Relaxed structures: SnS2

In SnS2, every S atom was replaced by Se or Te. Each began in the structure of SnS2, and the atoms and the lattice relaxed within its symmetry.

SnSe2 (Fd-3m), relaxed in r2SCAN (our DFT code):
{"group": "Fd-3m", "origin": 2, "cell": {"a": 10.935}, "sites": [["Se", "32e", 0.0011, 0.0011, 0.7489], ["Sn", "16d", 0, 0, 0.5]]}

SnSe2 (Fd-3m), relaxed in LDA (CP2K):
{"group": "Fd-3m", "origin": 2, "cell": {"a": 10.714}, "sites": [["Se", "32e", 0.0013, 0.0013, 0.7487], ["Sn", "16c", 0, 0, 0]]}

SnTe2 (Fd-3m), relaxed in LDA (CP2K):
{"group": "Fd-3m", "origin": 2, "cell": {"a": 11.386}, "sites": [["Sn", "16c", 0, 0, 0], ["Te", "32e", 0.0083, 0.0083, 0.7417]]}

SnSe2 (Fd-3m), held on the lattice of SnS2, relaxed in r2SCAN (our DFT code):
{"group": "Fd-3m", "origin": 2, "cell": {"a": 10.436}, "sites": [["Se", "32e", 0.005, 0.005, 0.245], ["Sn", "16d", 0, 0, 0.5]]}
